Relaxed structures: La2NiCuGe4

In La2NiCuGe4, every Cu atom was replaced by Li, Ag or Au. Each began in the structure of La2NiCuGe4, and the atoms and the lattice relaxed within its symmetry.

La2NiLiGe4 (Amm2), held on the lattice of La2NiCuGe4, relaxed in PBEsol (VASP):
{"group": "Amm2", "cell": {"a": 4.231, "b": 4.284, "c": 16.886}, "sites": [["Ge", "2a", 0, 0, 0.3551], ["Ge", "2a", 0, 0, 0.655], ["Ge", "2b", 0.5, 0, 0.5728], ["Ge", "2b", 0.5, 0, 0.8554], ["La", "2a", 0, 0, 0.9993], ["La", "2b", 0.5, 0, 0.2137], ["Li", "2b", 0.5, 0, 0.4325], ["Ni", "2a", 0, 0, 0.7927]]}
